Computed properties of Sc2InGaSe6 (P-6m2)

This crystal was modelled from Sc2InGaO6 (P-6m2; itself made from ScGaO3 by substitution) by replacing O by Se.

VASP relaxed the cell in PBEsol, with PBE PAW potentials (Sc_sv, Ga_d, Se, In_d), a 520 eV cutoff, Gaussian smearing of 0.02 eV. A copy was also relaxed with the machine-learned potential MACE-MPA-0.

Computing times, on virtual CPUs of a shared server
Method | k-points | One run
PBEsol (VASP) | 7×7×2 | 3.2 min on 1 CPU
SCAN (VASP) | 7×7×2 | 13 min on 2 CPUs
MACE-MPA-0 | n/a | under 1 s on 1 CPU
One run is the wall time to compute the 10-atom cell from scratch, at fixed geometry with those k-points, plus any analysis of its bands, orbitals and charges, which differs between methods.

A machine-learned potential finds that this structure, once disturbed, distorts and gains at least 173 meV per atom.

Method | Formation energy (eV/atom) | Volume per atom (Å³) | Bulk modulus (GPa)
PBEsol | −0.898 | 25.22 | n/a
MACE-MPA-0 | −0.939 | 26.17 | 55

It has no band gap in PBEsol.

At 0 K, MACE-MPA-0 finds it unstable, with imaginary vibration at the zone centre (down to 104i cm⁻¹).

The crystal is hexagonal (P-6m2). Its primitive cell in JSON:
{"lattice_angstrom": [[4.2762, 0.0, 0.0], [-2.1381, 3.7033, 0.0], [0.0, 0.0, 15.926]], "species": ["Se", "Se", "Se", "Se", "Se", "Se", "Sc", "Sc", "Ga", "In"], "fractional": [[0.6667, 0.3333, 0.3235], [0.0, 0.0, 0.5], [0.6667, 0.3333, 0.6765], [0.0, 0.0, 0.0], [0.3333, 0.6667, 0.8374], [0.3333, 0.6667, 0.1626], [0.0, 0.0, 0.2416], [0.0, 0.0, 0.7584], [0.3333, 0.6667, 0.0], [0.6667, 0.3333, 0.5]]}